Relaxed structures: Sb8Te3

In Sb8Te3, every Sb atom was replaced by Nb or Ta. Each began in the structure of Sb8Te3, and the atoms and the lattice relaxed within its symmetry.

Sb8Te3 (R-3m), relaxed in r2SCAN+rVV10 (VASP):
{"group": "R-3m", "cell": {"a": 4.323, "c": 64.593}, "sites": [["Sb", "6c", 0, 0, 0.0956], ["Sb", "6c", 0, 0, 0.1784], ["Sb", "6c", 0, 0, 0.3636], ["Sb", "6c", 0, 0, 0.4526], ["Te", "3a", 0, 0, 0], ["Te", "6c", 0, 0, 0.2769]]}

Sb8Te3 (R-3m), relaxed in rev-vdW-DF2 (Quantum ESPRESSO):
{"group": "R-3m", "cell": {"a": 4.352, "c": 64.124}, "sites": [["Sb", "6c", 0, 0, 0.0948], ["Sb", "6c", 0, 0, 0.1786], ["Sb", "6c", 0, 0, 0.3639], ["Sb", "6c", 0, 0, 0.4521], ["Te", "3a", 0, 0, 0], ["Te", "6c", 0, 0, 0.2762]]}

Sb8Te3 (R-3m), relaxed in optPBE-vdW (VASP):
{"group": "R-3m", "cell": {"a": 4.391, "c": 66.075}, "sites": [["Sb", "6c", 0, 0, 0.0952], ["Sb", "6c", 0, 0, 0.1783], ["Sb", "6c", 0, 0, 0.3635], ["Sb", "6c", 0, 0, 0.4519], ["Te", "3a", 0, 0, 0], ["Te", "6c", 0, 0, 0.2774]]}

Nb8Te3 (R-3m), relaxed in rev-vdW-DF2 (Quantum ESPRESSO):
{"group": "R-3m", "cell": {"a": 3.289, "c": 69.822}, "sites": [["Nb", "6c", 0, 0, 0.0939], ["Nb", "6c", 0, 0, 0.1816], ["Nb", "6c", 0, 0, 0.3645], ["Nb", "6c", 0, 0, 0.4559], ["Te", "3a", 0, 0, 0], ["Te", "6c", 0, 0, 0.2713]]}

Nb8Te3 (R-3m), relaxed in optPBE-vdW (VASP):
{"group": "R-3m", "cell": {"a": 3.322, "c": 70.0}, "sites": [["Nb", "6c", 0, 0, 0.0936], ["Nb", "6c", 0, 0, 0.1816], ["Nb", "6c", 0, 0, 0.3644], ["Nb", "6c", 0, 0, 0.4557], ["Te", "3a", 0, 0, 0], ["Te", "6c", 0, 0, 0.2715]]}

Ta8Te3 (R-3m), unstable to distortion according to a learned potential, relaxed in rev-vdW-DF2 (Quantum ESPRESSO):
{"group": "R-3m", "cell": {"a": 3.255, "c": 71.06}, "sites": [["Ta", "6c", 0, 0, 0.0933], ["Ta", "6c", 0, 0, 0.1815], ["Ta", "6c", 0, 0, 0.3643], ["Ta", "6c", 0, 0, 0.4554], ["Te", "3a", 0, 0, 0], ["Te", "6c", 0, 0, 0.2713]]}

Ta8Te3 (R-3m), unstable to distortion according to a learned potential, relaxed in optPBE-vdW (VASP):
{"group": "R-3m", "cell": {"a": 3.29, "c": 71.39}, "sites": [["Ta", "6c", 0, 0, 0.093], ["Ta", "6c", 0, 0, 0.1815], ["Ta", "6c", 0, 0, 0.3642], ["Ta", "6c", 0, 0, 0.4552], ["Te", "3a", 0, 0, 0], ["Te", "6c", 0, 0, 0.2716]]}
